Relaxed structures: RhCoAl2

A uniaxial stress strained RhCoAl2 along [100]. Positive strain is tensile. Indices refer to the conventional cell of the ordered crystal (P4/mmm). On the cubic axes of the simpler crystal in which Co and Rh aren't told apart, [100] is of the type <110>. The atoms and the rest of the lattice relaxed, so that the only stress is the imposed one.

RhCoAl2 (P4/mmm), relaxed in PBE (VASP):
{"group": "P4/mmm", "cell": {"a": 4.144, "c": 2.946}, "sites": [["Al", "2f", 0, 0.5, 0], ["Co", "1b", 0, 0, 0.5], ["Rh", "1d", 0.5, 0.5, 0.5]]}

RhCoAl2 (P4/mmm), relaxed in RPBE (SIESTA):
{"group": "P4/mmm", "cell": {"a": 4.167, "c": 2.965}, "sites": [["Al", "2f", 0, 0.5, 0], ["Co", "1b", 0, 0, 0.5], ["Rh", "1d", 0.5, 0.5, 0.5]]}

RhCoAl2 (P4/mmm), -1.5% uniaxial strain along [100], relaxed in PBE (VASP):
{"group": "Pmmm", "cell": {"a": 2.967, "b": 4.082, "c": 4.149}, "sites": [["Al", "1c", 0, 0, 0.5], ["Al", "1e", 0, 0.5, 0], ["Co", "1b", 0.5, 0, 0], ["Rh", "1h", 0.5, 0.5, 0.5]]}

RhCoAl2 (P4/mmm), -1.5% uniaxial strain along [100], relaxed in RPBE (SIESTA):
{"group": "Pmmm", "cell": {"a": 2.986, "b": 4.104, "c": 4.169}, "sites": [["Al", "1c", 0, 0, 0.5], ["Al", "1e", 0, 0.5, 0], ["Co", "1b", 0.5, 0, 0], ["Rh", "1h", 0.5, 0.5, 0.5]]}

RhCoAl2 (P4/mmm), -0.75% uniaxial strain along [100], relaxed in PBE (VASP):
{"group": "Pmmm", "cell": {"a": 2.956, "b": 4.113, "c": 4.147}, "sites": [["Al", "1c", 0, 0, 0.5], ["Al", "1e", 0, 0.5, 0], ["Co", "1b", 0.5, 0, 0], ["Rh", "1h", 0.5, 0.5, 0.5]]}

RhCoAl2 (P4/mmm), -0.75% uniaxial strain along [100], relaxed in RPBE (SIESTA):
{"group": "Pmmm", "cell": {"a": 2.974, "b": 4.135, "c": 4.169}, "sites": [["Al", "1c", 0, 0, 0.5], ["Al", "1e", 0, 0.5, 0], ["Co", "1b", 0.5, 0, 0], ["Rh", "1h", 0.5, 0.5, 0.5]]}

RhCoAl2 (P4/mmm), +0.75% uniaxial strain along [100], relaxed in PBE (VASP):
{"group": "Pmmm", "cell": {"a": 2.938, "b": 4.14, "c": 4.175}, "sites": [["Al", "1c", 0, 0, 0.5], ["Al", "1e", 0, 0.5, 0], ["Co", "1b", 0.5, 0, 0], ["Rh", "1h", 0.5, 0.5, 0.5]]}

RhCoAl2 (P4/mmm), +0.75% uniaxial strain along [100], relaxed in RPBE (SIESTA):
{"group": "Pmmm", "cell": {"a": 2.956, "b": 4.164, "c": 4.198}, "sites": [["Al", "1c", 0, 0, 0.5], ["Al", "1e", 0, 0.5, 0], ["Co", "1b", 0.5, 0, 0], ["Rh", "1h", 0.5, 0.5, 0.5]]}

RhCoAl2 (P4/mmm), +1.5% uniaxial strain along [100], relaxed in PBE (VASP):
{"group": "Pmmm", "cell": {"a": 2.93, "b": 4.137, "c": 4.206}, "sites": [["Al", "1c", 0, 0, 0.5], ["Al", "1e", 0, 0.5, 0], ["Co", "1b", 0.5, 0, 0], ["Rh", "1h", 0.5, 0.5, 0.5]]}

RhCoAl2 (P4/mmm), +1.5% uniaxial strain along [100], relaxed in RPBE (SIESTA):
{"group": "Pmmm", "cell": {"a": 2.947, "b": 4.161, "c": 4.229}, "sites": [["Al", "1c", 0, 0, 0.5], ["Al", "1e", 0, 0.5, 0], ["Co", "1b", 0.5, 0, 0], ["Rh", "1h", 0.5, 0.5, 0.5]]}

RhCoAl2 (P4/mmm), +1.5% uniaxial strain along [100], other dimensions held, relaxed in PBE (VASP):
{"group": "Pmmm", "cell": {"a": 2.946, "b": 4.144, "c": 4.206}, "sites": [["Al", "1c", 0, 0, 0.5], ["Al", "1e", 0, 0.5, 0], ["Co", "1b", 0.5, 0, 0], ["Rh", "1h", 0.5, 0.5, 0.5]]}

RhCoAl2 (P4/mmm), +1.5% uniaxial strain along [100], other dimensions held, relaxed in RPBE (SIESTA):
{"group": "Pmmm", "cell": {"a": 2.965, "b": 4.167, "c": 4.229}, "sites": [["Al", "1c", 0, 0, 0.5], ["Al", "1e", 0, 0.5, 0], ["Co", "1b", 0.5, 0, 0], ["Rh", "1h", 0.5, 0.5, 0.5]]}
